Relaxed structures: BaWO4

In BaWO4, one W atom in 4 was replaced by Li, Ca or Ni. All runs used one cell of 24 atoms, in which the atoms and the lattice relaxed.

BaWO4 (C2/c), relaxed in r2SCAN+rVV10:
{"group": "C2/c", "cell": {"a": 7.938, "b": 12.574, "c": 5.613, "beta": 134.97}, "sites": [["Ba", "4e", 0, 0.3749, 0.25], ["O", "8f", 0.1278, 0.2043, 0.6479], ["O", "8f", 0.2301, 0.0456, 0.1082], ["W", "4e", 0, 0.1248, 0.75]]}

Ca substituting for W in BaWO4 (C2/c), 1 in 4, spin-polarized, relaxed in HSE06:
24
Lattice="-0.1836 -6.4333 -4.121 -0.1836 6.4333 -4.121 7.9208 0 0.2604" pbc="T T T"
O 4.675 -0.519 -7.44
Ca 2.649 1.029 -7.114
O 0.623 -0.519 -6.788
O 2.234 -2.664 -5.487
O 5.907 4.157 -5.299
W 1.045 -1.378 -5.247
O 2.68 -0.019 -5.098
Ba 4.842 -1.636 -4.85
O 3.247 3.77 -4.62
O 7.496 -2.277 -4.548
O 6.297 0.712 -4.319
O 1.173 -0.462 -3.637
O 0.236 2.646 -3.603
O 4.445 -3.823 -3.374
Ba 2.833 1.692 -2.993
Ba 6.793 -4.807 -2.863
W 6.793 1.626 -2.863
O 1.22 -3.823 -2.612
O 5.429 2.646 -2.383
O 4.492 -0.462 -2.349
O 7.289 0.712 -1.407
Ba 0.824 -1.636 -1.136
O 2.985 -0.019 -0.889
W 4.62 -1.378 -0.739

Ca substituting for W in BaWO4 (C2/c), 1 in 4, spin-polarized, relaxed in PBEsol (doubtful):
24
Lattice="-0.234 -6.3258 -4.0925 -0.234 6.3258 -4.0925 7.7596 0 0.363" pbc="T T T"
O 4.51 -0.513 -7.313
Ca 2.5 0.991 -7.026
O 0.491 -0.513 -6.738
O 2.107 -2.628 -5.413
W 0.908 -1.334 -5.172
O 5.789 4.052 -5.245
O 2.5 -0.021 -4.988
Ba 4.641 -1.626 -4.789
O 3.128 3.698 -4.546
O 7.205 -2.274 -4.351
O 6.137 0.646 -4.274
O 0.207 2.566 -3.56
O 0.933 -0.385 -3.539
O 4.259 -3.705 -3.199
Ba 2.734 1.66 -2.933
Ba 6.614 -4.579 -2.752
W 6.614 1.497 -2.752
O 1.21 -3.705 -2.668
O 4.536 -0.385 -2.327
O 5.262 2.566 -2.306
O 7.092 0.646 -1.23
Ba 0.828 -1.626 -1.078
O 2.969 -0.021 -0.878
W 4.56 -1.334 -0.694

Ca substituting for W in BaWO4 (C2/c), 1 in 4, spin-polarized, relaxed in r2SCAN:
24
Lattice="-0.2101 -6.3923 -4.1165 -0.2101 6.3923 -4.1165 7.8911 0 0.3123" pbc="T T T"
O 4.623 -0.52 -7.408
Ca 2.591 1.022 -7.087
O 0.56 -0.52 -6.765
O 2.19 -2.652 -5.451
O 5.869 4.096 -5.29
W 0.988 -1.367 -5.213
O 2.612 -0.014 -5.067
Ba 4.788 -1.621 -4.842
O 3.203 3.741 -4.606
O 7.416 -2.297 -4.454
O 6.27 0.682 -4.297
O 1.076 -0.439 -3.592
O 0.224 2.62 -3.583
O 4.381 -3.767 -3.32
Ba 2.802 1.681 -2.97
Ba 6.747 -4.713 -2.814
W 6.747 1.581 -2.814
O 1.223 -3.767 -2.621
O 5.38 2.62 -2.358
O 4.528 -0.439 -2.348
O 7.225 0.682 -1.331
Ba 0.815 -1.621 -1.099
O 2.991 -0.014 -0.873
W 4.615 -1.367 -0.727

Ca substituting for W in BaWO4 (C2/c), 1 in 4, spin-polarized, relaxed in r2SCAN+rVV10:
24
Lattice="-0.2298 -6.3324 -4.0965 -0.2298 6.3324 -4.0965 7.8382 0 0.3512" pbc="T T T"
O 4.555 -0.517 -7.348
Ca 2.537 1.015 -7.037
O 0.519 -0.517 -6.726
O 2.143 -2.638 -5.387
W 0.934 -1.357 -5.167
O 5.829 4.034 -5.245
O 2.554 -0.009 -5.017
Ba 4.723 -1.604 -4.807
O 3.161 3.694 -4.591
O 7.313 -2.298 -4.381
O 6.226 0.66 -4.266
O 1 -0.411 -3.554
O 0.213 2.592 -3.551
O 4.325 -3.703 -3.248
Ba 2.767 1.67 -2.941
Ba 6.686 -4.651 -2.765
W 6.686 1.541 -2.765
O 1.208 -3.703 -2.634
O 4.534 -0.411 -2.327
O 5.321 2.592 -2.33
O 7.146 0.66 -1.264
Ba 0.811 -1.604 -1.074
O 2.98 -0.009 -0.865
W 4.6 -1.357 -0.714

Ni substituting for W in BaWO4 (C2/c), 1 in 4, spin-polarized, relaxed in HSE06:
24
Lattice="-0.0213 -6.4293 -3.9712 -0.0213 6.4293 -3.9712 7.9776 0 -0.0625" pbc="T T T"
O 5.461 -0.716 -7.521
Ba 6.943 1.512 -7.004
Ni 2.954 1.591 -6.973
O 0.448 -0.716 -6.425
O 1.515 2.259 -6.304
O 3.624 0.926 -5.533
O 6.258 3.784 -5.546
O 2.454 -2.494 -5.444
W 0.995 -1.599 -4.992
Ba 4.995 -1.617 -4.957
W 4.935 4.83 -4.983
O 7.649 -2.645 -4.491
O 3.476 3.935 -4.531
O 2.306 -5.503 -4.442
O 6.518 0.599 -4.423
O 4.415 -4.171 -3.671
O 1.45 -0.541 -3.638
O 0.375 2.619 -3.42
W 6.964 1.609 -3.033
Ba 2.976 1.708 -3.002
O 5.576 2.619 -2.584
O 4.502 -0.541 -2.365
O 7.411 0.599 -1.643
Ba 0.956 -1.617 -1.047

Ni substituting for W in BaWO4 (C2/c), 1 in 4, spin-polarized, relaxed in PBEsol:
24
Lattice="-0.0268 -6.3098 -3.9355 -0.0268 6.3098 -3.9355 7.8822 0 -0.0502" pbc="T T T"
O 5.359 -0.635 -7.433
Ba 6.85 1.534 -6.931
Ni 2.909 1.571 -6.906
O 0.459 -0.635 -6.379
O 1.503 2.392 -6.357
O 3.457 0.753 -5.498
O 2.389 -2.511 -5.389
O 6.279 3.708 -5.424
W 0.943 -1.572 -4.945
Ba 4.886 -1.58 -4.931
W 4.902 4.738 -4.931
O 7.447 -2.602 -4.503
O 3.456 3.799 -4.487
O 2.388 -5.557 -4.378
O 6.456 0.562 -4.405
O 1.394 -0.544 -3.551
O 4.341 -3.918 -3.519
O 0.404 2.587 -3.367
Ba 2.936 1.625 -2.97
W 6.877 1.574 -2.996
O 5.467 2.587 -2.574
O 4.477 -0.544 -2.39
O 7.298 0.562 -1.586
Ba 0.986 -1.58 -1.01

Ni substituting for W in BaWO4 (C2/c), 1 in 4, spin-polarized, relaxed in r2SCAN:
24
Lattice="-0.0237 -6.3874 -3.959 -0.0237 6.3874 -3.959 7.9375 0 -0.0573" pbc="T T T"
O 5.42 -0.661 -7.502
Ba 6.904 1.545 -6.978
Ni 2.935 1.586 -6.95
O 0.45 -0.661 -6.397
O 1.542 2.385 -6.35
O 3.528 0.787 -5.554
O 6.296 3.763 -5.486
O 2.4 -2.524 -5.432
W 0.96 -1.591 -4.972
Ba 4.934 -1.6 -4.964
W 4.934 4.797 -4.968
O 7.536 -2.625 -4.511
O 3.494 3.863 -4.508
O 2.366 -5.601 -4.386
O 6.493 0.584 -4.42
O 4.352 -4.003 -3.59
O 1.424 -0.557 -3.591
O 0.391 2.61 -3.397
W 6.928 1.597 -3.019
Ba 2.959 1.654 -2.991
O 5.526 2.61 -2.584
O 4.494 -0.557 -2.39
O 7.362 0.584 -1.619
Ba 0.984 -1.6 -1.018

Ni substituting for W in BaWO4 (C2/c), 1 in 4, spin-polarized, relaxed in r2SCAN+rVV10:
24
Lattice="-0.0248 -6.3384 -3.9366 -0.0248 6.3384 -3.9366 7.8931 0 -0.0544" pbc="T T T"
O 5.382 -0.65 -7.441
Ba 6.863 1.535 -6.937
Ni 2.916 1.571 -6.909
O 0.451 -0.65 -6.378
O 1.529 2.373 -6.31
O 3.514 0.77 -5.519
O 2.39 -2.512 -5.394
O 6.273 3.728 -5.448
W 0.948 -1.577 -4.948
Ba 4.902 -1.589 -4.925
W 4.91 4.762 -4.934
O 7.478 -2.61 -4.489
O 3.468 3.826 -4.489
O 2.344 -5.568 -4.363
O 6.47 0.569 -4.403
O 4.329 -3.965 -3.572
O 1.407 -0.539 -3.568
O 0.398 2.6 -3.364
Ba 2.941 1.641 -2.973
W 6.888 1.585 -3
O 5.485 2.6 -2.581
O 4.476 -0.539 -2.378
O 7.306 0.569 -1.597
Ba 0.981 -1.589 -1.021
